Relaxed structures: ZrSn2S5Se

In ZrSn2S5Se, one Se atom in 4 was replaced by P, As or Bi. All runs used one cell of 36 atoms, in which the atoms and the lattice relaxed.

ZrSn2S5Se (P3m1), relaxed in r2SCAN+D3(BJ)-ATM:
{"group": "P3m1", "cell": {"a": 3.696, "c": 18.024}, "sites": [["S", "1a", 0, 0, 0.2511], ["S", "1a", 0, 0, 0.5813], ["S", "1a", 0, 0, 0.9241], ["S", "1c", "2/3", "1/3", 0.0828], ["S", "1c", "2/3", "1/3", 0.412], ["Se", "1c", "2/3", "1/3", 0.7514], ["Sn", "1b", "1/3", "2/3", 0.3316], ["Sn", "1b", "1/3", "2/3", 0.6621], ["Zr", "1b", "1/3", "2/3", 0.0036]]}

P substituting for Se in ZrSn2S5Se (P3m1), 1 in 4, spin-polarized, relaxed in r2SCAN+D3(BJ):
{"group": "P3m1", "cell": {"a": 7.349, "c": 17.983}, "sites": [["P", "1a", 0, 0, 0.7511], ["S", "1a", 0, 0, 0.0839], ["S", "1a", 0, 0, 0.4121], ["S", "1c", "2/3", "1/3", 0.2501], ["S", "1c", "2/3", "1/3", 0.584], ["S", "1c", "2/3", "1/3", 0.9237], ["S", "3d", 0.0001, 0.5, 0.0838], ["S", "3d", 0.1665, 0.333, 0.9237], ["S", "3d", 0.1668, 0.3336, 0.2503], ["S", "3d", 0.1689, 0.3378, 0.5787], ["S", "3d", 0.5003, 0.0006, 0.4122], ["Se", "3d", 0.0023, 0.5012, 0.7535], ["Sn", "1b", "1/3", "2/3", 0.3316], ["Sn", "1b", "1/3", "2/3", 0.6613], ["Sn", "3d", 0.3259, 0.1629, 0.6621], ["Sn", "3d", 0.3334, 0.1667, 0.3312], ["Zr", "1b", "1/3", "2/3", 0.0038], ["Zr", "3d", 0.3332, 0.1666, 0.004]]}

P substituting for Se in ZrSn2S5Se (P3m1), 1 in 4, spin-polarized, relaxed in PBE+D3(BJ):
{"group": "P3m1", "cell": {"a": 7.333, "c": 17.588}, "sites": [["P", "1a", 0, 0, 0.7542], ["S", "1a", 0, 0, 0.0861], ["S", "1a", 0, 0, 0.415], ["S", "1c", "2/3", "1/3", 0.2468], ["S", "1c", "2/3", "1/3", 0.5813], ["S", "1c", "2/3", "1/3", 0.9215], ["S", "3d", 0.0004, 0.5002, 0.0859], ["S", "3d", 0.1663, 0.3325, 0.9214], ["S", "3d", 0.1669, 0.3339, 0.2471], ["S", "3d", 0.1688, 0.3377, 0.5755], ["S", "3d", 0.5004, 0.0009, 0.4152], ["Se", "3d", 0.0026, 0.5013, 0.7573], ["Sn", "1b", "1/3", "2/3", 0.3316], ["Sn", "1b", "1/3", "2/3", 0.661], ["Sn", "3d", 0.3254, 0.1627, 0.6623], ["Sn", "3d", 0.3335, 0.1667, 0.331], ["Zr", "1b", "1/3", "2/3", 0.0035], ["Zr", "3d", 0.3332, 0.1666, 0.004]]}

P substituting for Se in ZrSn2S5Se (P3m1), 1 in 4, spin-polarized, relaxed in r2SCAN+D3(BJ)-ATM:
{"group": "P3m1", "cell": {"a": 7.356, "c": 18.12}, "sites": [["P", "1a", 0, 0, 0.7505], ["S", "1a", 0, 0, 0.0833], ["S", "1a", 0, 0, 0.4114], ["S", "1c", "2/3", "1/3", 0.2506], ["S", "1c", "2/3", "1/3", 0.5847], ["S", "1c", "2/3", "1/3", 0.9244], ["S", "3d", 0.0001, 0.5, 0.0832], ["S", "3d", 0.1665, 0.333, 0.9244], ["S", "3d", 0.1668, 0.3336, 0.2508], ["S", "3d", 0.1689, 0.3377, 0.5794], ["S", "3d", 0.5003, 0.0005, 0.4115], ["Se", "3d", 0.0024, 0.5012, 0.7529], ["Sn", "1b", "1/3", "2/3", 0.3314], ["Sn", "1b", "1/3", "2/3", 0.6613], ["Sn", "3d", 0.3258, 0.1629, 0.6622], ["Sn", "3d", 0.3334, 0.1667, 0.3311], ["Zr", "1b", "1/3", "2/3", 0.0039], ["Zr", "3d", 0.3332, 0.1666, 0.004]]}

As substituting for Se in ZrSn2S5Se (P3m1), 1 in 4, spin-polarized, relaxed in r2SCAN+D3(BJ):
{"group": "P3m1", "cell": {"a": 7.359, "c": 18.007}, "sites": [["As", "1a", 0, 0, 0.7564], ["S", "1a", 0, 0, 0.0844], ["S", "1a", 0, 0, 0.4119], ["S", "1c", "2/3", "1/3", 0.2502], ["S", "1c", "2/3", "1/3", 0.5823], ["S", "1c", "2/3", "1/3", 0.9246], ["S", "3d", 0.0002, 0.5001, 0.0843], ["S", "3d", 0.1665, 0.333, 0.9246], ["S", "3d", 0.1668, 0.3336, 0.2504], ["S", "3d", 0.1691, 0.3383, 0.578], ["S", "3d", 0.5003, 0.0006, 0.4119], ["Se", "3d", 0.001, 0.5005, 0.7523], ["Sn", "1b", "1/3", "2/3", 0.3315], ["Sn", "1b", "1/3", "2/3", 0.6614], ["Sn", "3d", 0.3276, 0.1638, 0.6604], ["Sn", "3d", 0.3334, 0.1667, 0.3311], ["Zr", "1b", "1/3", "2/3", 0.0044], ["Zr", "3d", 0.3334, 0.1667, 0.0047]]}

As substituting for Se in ZrSn2S5Se (P3m1), 1 in 4, spin-polarized, relaxed in PBE+D3(BJ):
{"group": "P3m1", "cell": {"a": 7.342, "c": 17.61}, "sites": [["As", "1a", 0, 0, 0.7602], ["S", "1a", 0, 0, 0.0865], ["S", "1a", 0, 0, 0.4148], ["S", "1c", "2/3", "1/3", 0.2469], ["S", "1c", "2/3", "1/3", 0.5794], ["S", "1c", "2/3", "1/3", 0.9224], ["S", "3d", 0.0008, 0.5004, 0.0862], ["S", "3d", 0.1661, 0.3323, 0.9221], ["S", "3d", 0.1669, 0.3338, 0.2472], ["S", "3d", 0.1695, 0.3389, 0.575], ["S", "3d", 0.5004, 0.0008, 0.4149], ["Se", "3d", 0.0006, 0.5003, 0.7562], ["Sn", "1b", "1/3", "2/3", 0.3315], ["Sn", "1b", "1/3", "2/3", 0.6618], ["Sn", "3d", 0.3273, 0.1636, 0.6604], ["Sn", "3d", 0.3334, 0.1667, 0.3309], ["Zr", "1b", "1/3", "2/3", 0.0038], ["Zr", "3d", 0.3334, 0.1667, 0.0047]]}

As substituting for Se in ZrSn2S5Se (P3m1), 1 in 4, spin-polarized, relaxed in r2SCAN+D3(BJ)-ATM:
{"group": "P3m1", "cell": {"a": 7.366, "c": 18.143}, "sites": [["As", "1a", 0, 0, 0.7559], ["S", "1a", 0, 0, 0.0837], ["S", "1a", 0, 0, 0.4111], ["S", "1c", "2/3", "1/3", 0.2507], ["S", "1c", "2/3", "1/3", 0.5831], ["S", "1c", "2/3", "1/3", 0.9252], ["S", "3d", 0.0002, 0.5001, 0.0836], ["S", "3d", 0.1665, 0.333, 0.9252], ["S", "3d", 0.1668, 0.3336, 0.2509], ["S", "3d", 0.1691, 0.3382, 0.5788], ["S", "3d", 0.5002, 0.0005, 0.4112], ["Se", "3d", 0.0011, 0.5006, 0.7517], ["Sn", "1b", "1/3", "2/3", 0.3314], ["Sn", "1b", "1/3", "2/3", 0.6615], ["Sn", "3d", 0.3276, 0.1638, 0.6606], ["Sn", "3d", 0.3334, 0.1667, 0.331], ["Zr", "1b", "1/3", "2/3", 0.0044], ["Zr", "3d", 0.3334, 0.1667, 0.0047]]}

Bi substituting for Se in ZrSn2S5Se (P3m1), 1 in 4, relaxed in r2SCAN+D3(BJ):
{"group": "P3m1", "cell": {"a": 7.354, "c": 18.21}, "sites": [["Bi", "1a", 0, 0, 0.7731], ["S", "1a", 0, 0, 0.0869], ["S", "1a", 0, 0, 0.4099], ["S", "1c", "2/3", "1/3", 0.2497], ["S", "1c", "2/3", "1/3", 0.5774], ["S", "1c", "2/3", "1/3", 0.9279], ["S", "3d", 0.0019, 0.5009, 0.0863], ["S", "3d", 0.166, 0.332, 0.9277], ["S", "3d", 0.1667, 0.3334, 0.25], ["S", "3d", 0.1725, 0.345, 0.5758], ["S", "3d", 0.5003, 0.0006, 0.4098], ["Se", "3d", 0.5, 0, 0.7505], ["Sn", "1b", "1/3", "2/3", 0.3301], ["Sn", "1b", "1/3", "2/3", 0.6624], ["Sn", "3d", 0.3305, 0.1653, 0.6541], ["Sn", "3d", 0.3334, 0.1667, 0.3298], ["Zr", "1b", "1/3", "2/3", 0.0064], ["Zr", "3d", 0.3341, 0.1671, 0.0082]]}

Bi substituting for Se in ZrSn2S5Se (P3m1), 1 in 4, relaxed in PBE+D3(BJ):
{"group": "P3m1", "cell": {"a": 7.326, "c": 17.84}, "sites": [["Bi", "1a", 0, 0, 0.7787], ["S", "1a", 0, 0, 0.0895], ["S", "1a", 0, 0, 0.4126], ["S", "1c", "2/3", "1/3", 0.2463], ["S", "1c", "2/3", "1/3", 0.5738], ["S", "1c", "2/3", "1/3", 0.9258], ["S", "3d", 0.0033, 0.5016, 0.0885], ["S", "3d", 0.1654, 0.3308, 0.9252], ["S", "3d", 0.1667, 0.3335, 0.2465], ["S", "3d", 0.1734, 0.3469, 0.5728], ["S", "3d", 0.5003, 0.0006, 0.4124], ["Se", "3d", 0.5017, 0.0034, 0.7544], ["Sn", "1b", "1/3", "2/3", 0.3296], ["Sn", "1b", "1/3", "2/3", 0.6641], ["Sn", "3d", 0.33, 0.165, 0.6534], ["Sn", "3d", 0.3334, 0.1667, 0.3293], ["Zr", "1b", "1/3", "2/3", 0.0057], ["Zr", "3d", 0.3345, 0.1673, 0.0088]]}

Bi substituting for Se in ZrSn2S5Se (P3m1), 1 in 4, relaxed in r2SCAN+D3(BJ)-ATM:
{"group": "P3m1", "cell": {"a": 7.363, "c": 18.343}, "sites": [["Bi", "1a", 0, 0, 0.7725], ["S", "1a", 0, 0, 0.0861], ["S", "1a", 0, 0, 0.4092], ["S", "1c", "2/3", "1/3", 0.2502], ["S", "1c", "2/3", "1/3", 0.5783], ["S", "1c", "2/3", "1/3", 0.9285], ["S", "3d", 0.0018, 0.5009, 0.0856], ["S", "3d", 0.166, 0.332, 0.9282], ["S", "3d", 0.1667, 0.3334, 0.2505], ["S", "3d", 0.1725, 0.345, 0.5766], ["S", "3d", 0.5003, 0.0005, 0.4091], ["Se", "3d", 0.0002, 0.5001, 0.7501], ["Sn", "1b", "1/3", "2/3", 0.33], ["Sn", "1b", "1/3", "2/3", 0.6625], ["Sn", "3d", 0.3305, 0.1653, 0.6544], ["Sn", "3d", 0.3334, 0.1667, 0.3297], ["Zr", "1b", "1/3", "2/3", 0.0063], ["Zr", "3d", 0.3341, 0.167, 0.0081]]}
